Relaxed structures: Al2Ti2GeO9

In Al2Ti2GeO9, one O atom in 18 (site 1 of 7) was replaced by N, F or Cl. All runs used one cell of 28 atoms, in which the atoms and the lattice relaxed.

Al2Ti2GeO9 (C2/m), relaxed in HISS:
{"group": "C2/m", "cell": {"a": 14.833, "b": 5.627, "c": 7.222, "beta": 111.4}, "sites": [["Al", "4i", 0.1011, 0, 0.5504], ["Al", "4i", 0.1754, 0, 0.2486], ["Ge", "4i", 0.2041, 0.5, 0.0214], ["O", "4h", 0, 0.2376, 0.5], ["O", "4i", 0.0123, 0.5, 0.1891], ["O", "4i", 0.0341, 0, 0.1817], ["O", "4i", 0.1849, 0, 0.7938], ["O", "4i", 0.2015, 0.5, 0.7721], ["O", "8j", 0.1393, 0.2548, 0.0608], ["O", "8j", 0.1583, 0.2289, 0.4383], ["Ti", "4g", 0, 0.2493, 0], ["Ti", "4i", 0.0971, 0.5, 0.4616]]}

N substituting for O (site 1 of 7) in Al2Ti2GeO9 (C2/m), 1 in 18, spin-polarized, relaxed in HSE06:
28
Lattice="-0.0366 5.6659 0.0348 -2.5391 0.0584 6.7724 7.4998 -2.882 -0.1212" pbc="T T T"
Ti 7.413 1.396 -0.056
Ge 3.013 2.822 0.105
O 1.921 1.439 0.39
N 1.921 4.262 0.368
O -0.007 0.02 1.247
O -0.292 2.831 1.309
O 4.205 2.812 1.338
O 3.917 0.027 1.505
Al 2.019 0.027 1.654
O 1.226 4.352 2.945
O 1.269 1.265 2.956
Al 4.819 2.865 2.973
Ti 0.281 2.786 3.147
O 6.194 1.458 3.293
O -1.24 1.358 3.415
Ti 4.667 0.057 3.575
O 3.714 -1.523 3.706
Al 0.101 -0.034 3.688
O 3.678 1.564 3.739
Al 2.947 2.871 5.026
O 1.063 2.809 5.165
O 0.676 -0.079 5.378
O 5.195 0.026 5.389
O 4.867 2.856 5.472
O 3.016 -1.365 6.267
O 2.968 1.399 6.264
Ge 1.927 0.004 6.571
Ti -2.54 1.485 6.774

N substituting for O (site 1 of 7) in Al2Ti2GeO9 (C2/m), 1 in 18, spin-polarized, relaxed in PBEsol:
28
Lattice="-0.04 5.6716 0.0383 -2.5477 0.0641 6.755 7.5097 -2.8894 -0.1291" pbc="T T T"
Ti 7.465 1.388 -0.072
Ti -0.008 1.431 0.016
Ge 3.004 2.844 0.113
N 1.942 4.311 0.322
O 1.919 1.441 0.391
O -0.012 0.016 1.273
O -0.304 2.84 1.311
O 4.217 2.811 1.338
O 3.937 0.029 1.518
Al 2.034 0.024 1.648
O 1.244 4.352 2.935
O 1.28 1.272 2.954
Al 4.819 2.857 2.986
Ti 0.271 2.793 3.165
O 6.199 1.458 3.28
O -1.252 1.362 3.403
Ti 4.669 0.044 3.539
Al 0.086 -0.031 3.632
O 3.695 -1.527 3.693
O 3.663 1.55 3.729
Al 2.931 2.863 5.013
O 1.042 2.806 5.14
O 0.64 -0.081 5.364
O 5.205 0.017 5.368
O 4.865 2.865 5.435
O 3.005 -1.374 6.249
O 2.972 1.409 6.245
Ge 1.926 0.013 6.555

N substituting for O (site 1 of 7) in Al2Ti2GeO9 (C2/m), 1 in 18, spin-polarized, relaxed in r2SCAN:
28
Lattice="-0.0336 5.6792 0.0321 -2.5347 0.0539 6.7706 7.5017 -2.8848 -0.1137" pbc="T T T"
Ti 7.427 1.401 -0.047
Ge 3.014 2.834 0.114
O 1.928 1.442 0.393
N 1.933 4.282 0.364
O -0.012 0.022 1.262
O -0.301 2.838 1.313
O 4.212 2.816 1.346
O 3.927 0.027 1.509
Al 2.029 0.03 1.656
O 1.245 4.367 2.939
O 1.281 1.267 2.957
Al 4.827 2.864 2.984
Ti 0.285 2.798 3.163
O 6.203 1.475 3.299
O -1.241 1.355 3.413
Ti 4.672 0.047 3.564
O 3.708 -1.534 3.712
Al 0.101 -0.029 3.674
O 3.675 1.566 3.742
Al 2.95 2.869 5.028
O 1.063 2.815 5.164
O 0.676 -0.076 5.371
O 5.209 0.023 5.39
O 4.876 2.86 5.466
O 3.013 -1.375 6.268
O 2.971 1.403 6.264
Ge 1.933 0.004 6.566
Ti -2.537 1.487 6.773

N substituting for O (site 1 of 7) in Al2Ti2GeO9 (C2/m), 1 in 18, spin-polarized, relaxed in HISS:
28
Lattice="-0.0301 5.6416 0.0257 -2.5326 0.0445 6.7344 7.4679 -2.8611 -0.1196" pbc="T T T"
Ti 7.377 1.4 -0.065
Ge 2.999 2.806 0.097
O 1.917 1.434 0.39
N 1.914 4.235 0.379
O -0.017 0.02 1.239
O -0.288 2.82 1.297
O 4.191 2.794 1.315
O 3.91 0.022 1.49
Al 2.013 0.035 1.658
O 1.256 1.267 2.941
Al 4.804 2.84 2.942
O 1.224 4.341 2.925
Ti 0.277 2.791 3.129
O -1.245 1.355 3.393
O -1.289 4.31 3.391
Ti 4.652 0.037 3.543
O 3.696 -1.527 3.68
Al 0.101 -0.023 3.677
O 3.671 1.547 3.705
Al 2.934 2.848 4.979
O 1.051 2.799 5.134
O 0.683 -0.072 5.348
O 5.171 0.019 5.356
O 4.857 2.836 5.431
O 3.001 -1.366 6.227
O 2.953 1.385 6.219
Ge 1.923 -0.005 6.529
Ti -2.532 1.463 6.735

F substituting for O (site 1 of 7) in Al2Ti2GeO9 (C2/m), 1 in 18, spin-polarized, relaxed in HSE06:
28
Lattice="-0.0285 5.6745 -0.0362 -2.5096 -0.0303 6.9791 7.4509 -2.8744 -0.0736" pbc="T T T"
Ge 3.169 2.692 0.076
F 1.972 4.072 0.251
O 1.935 1.517 0.434
O 0.225 -0.022 1.177
O 3.737 -0.064 1.447
O -0.326 2.841 1.352
O 4.202 2.807 1.417
Al 1.952 0.249 1.831
O 1.257 4.494 2.981
O 1.207 1.386 3.081
Al 4.787 2.724 3.081
Ti 0.238 2.997 3.064
O 6.142 -1.584 3.406
O -1.242 4.315 3.472
Ti 4.665 -0.161 3.798
O 3.677 1.407 3.825
O 3.643 -1.67 3.877
Al 0.113 0.085 3.861
Al 2.973 2.759 5.149
O 1.122 2.812 5.371
O 5.245 -0.087 5.519
O 0.679 -0.031 5.516
O 4.798 2.761 5.61
O 3.002 -1.444 6.507
O 2.935 1.295 6.481
Ge 1.864 -0.116 6.756
Ti 4.938 -1.468 6.88
Ti 4.812 1.304 6.854

F substituting for O (site 1 of 7) in Al2Ti2GeO9 (C2/m), 1 in 18, spin-polarized, relaxed in PBEsol:
28
Lattice="-0.0382 5.6676 -0.028 -2.5754 -0.0169 6.8832 7.5037 -2.8836 -0.1298" pbc="T T T"
Ge 3.156 2.677 0.05
F 1.972 4.094 0.32
O 1.936 1.483 0.443
O 0.204 -0.032 1.183
O -0.374 2.84 1.295
O 4.26 2.815 1.338
O 3.822 -0.06 1.463
Al 1.987 0.196 1.826
O 1.199 1.366 3.042
Al 4.806 2.731 3.028
O 1.241 4.468 2.963
Ti 0.199 2.951 3.069
O 6.174 -1.564 3.309
O -1.295 4.338 3.423
Ti 4.669 -0.137 3.626
O 3.637 1.412 3.713
O 3.637 -1.648 3.752
Al 0.074 0.062 3.788
Al 2.909 2.76 5.001
O 1.03 2.826 5.233
O 5.263 -0.058 5.409
O 4.797 2.754 5.431
O 0.61 -0.023 5.468
O 2.989 -1.456 6.339
O 2.911 1.316 6.326
Ge 1.86 -0.118 6.65
Ti 4.788 1.321 6.701
Ti -2.574 1.407 6.848

F substituting for O (site 1 of 7) in Al2Ti2GeO9 (C2/m), 1 in 18, spin-polarized, relaxed in r2SCAN:
28
Lattice="-0.0365 5.6879 -0.0263 -2.5275 -0.0152 6.9166 7.4741 -2.8918 -0.09" pbc="T T T"
Ge 3.15 2.694 0.071
F 1.971 4.088 0.295
O 1.94 1.495 0.442
O 0.212 -0.033 1.182
O -0.354 2.853 1.315
O 4.218 2.818 1.384
O 3.782 -0.065 1.465
Al 1.972 0.215 1.833
O 1.259 4.505 2.974
O 1.212 1.37 3.056
Al 4.803 2.743 3.053
Ti 0.236 2.975 3.079
O 6.166 -1.579 3.363
O -1.265 4.362 3.439
Ti 4.667 -0.138 3.707
O 3.65 -1.666 3.815
Al 0.099 0.07 3.822
O 3.66 1.427 3.777
Al 2.95 2.775 5.075
O 1.083 2.828 5.296
O 5.26 -0.06 5.473
O 0.66 -0.029 5.487
O 4.805 2.769 5.526
O 3.002 -1.448 6.416
O 2.927 1.316 6.401
Ge 1.875 -0.112 6.698
Ti 4.803 1.326 6.785
Ti -2.53 1.417 6.892
